Cr4CoNiB4 (Pmmm)

Cr4CoNiB4 was derived from Mo2CoB2 (Immm) by replacing Mo by Cr, then making a 1 + 1 superlattice of Co and Ni (010) planes.

How was it computed?
We optimised the atoms and lattice with plane-wave r2SCAN in VASP, keeping the symmetry. We then ran RPA@r2SCAN (VASP) on the result. For comparison we relaxed it with PBEsol (VASP) and the machine-learned potential MACE-MPA-0.

Computing times, on virtual CPUs of a shared Intel Xeon server
Method | k-points | One run
r2SCAN (VASP) | 11×7×5 | not given
r2SCAN (GPAW) | 11×7×5 | 3.9 min on 8 CPUs
PBEsol (VASP) | 11×7×5 | not given
r2SCAN-L (VASP) | 11×7×5 | not given
RPA@r2SCAN (VASP) | n/a | not given
MACE-MPA-0 | n/a | under 1 s on 1 CPU
One run is the wall time to compute the 10-atom cell from scratch, at fixed geometry with those k-points, plus any analysis of its bands, orbitals and charges, which differs between methods. The RPA's time for a cell covers about twenty starts of its program, on the primitive cell and several k-meshes, which count as one run.

The properties listed below are for a state with no moment on Co, Cr or Ni. The RPA's numerical error is about 5 meV per atom in a crystal with a clear gap and 15 in one without, or at times three times that, so it doesn't resolve smaller differences. Its formation energies count from magnetic elements whose own energies can be 0.1 to 0.2 eV per atom off. The density of states is a broadened average over interpolated bands, and can be 20% or more from the value at the Fermi level itself.

Where are the atoms?
The crystal is orthorhombic (Pmmm). Its primitive cell in POSCAR format:
Cr4CoNiB4
1.0
0 3.0161 0
0 0 4.35
6.5872 0 0
B Ni Co Cr
4 1 1 4
Direct
0 0.3014 0
0.5 0.7988 0.5
0.5 0.2012 0.5
0 0.6986 0
0.5 0 0
0 0.5 0.5
0 0 0.6971
0.5 0.5 0.2001
0 0 0.3029
0.5 0.5 0.7999

What does the calculation predict?
Property | r2SCAN | PBEsol | RPA@r2SCAN | MACE-MPA-0
Formation energy (eV/atom) | −0.247 | −0.438 | −0.341 | −0.370
Volume per atom (Å³) | 8.64 | 8.57 | n/a | 8.69
Bulk modulus (GPa) | n/a | n/a | n/a | 292
Density of states within 0.4 eV of E_F (states/eV per atom) | 0.66 | 0.69 | n/a | n/a

It has no band gap in r2SCAN, and the states at the Fermi level are mainly Cr d.

What is known of its stability?
At 0 K, MACE-MPA-0 finds it unstable, with imaginary vibration in a supercell of 40 atoms (down to 35i cm⁻¹).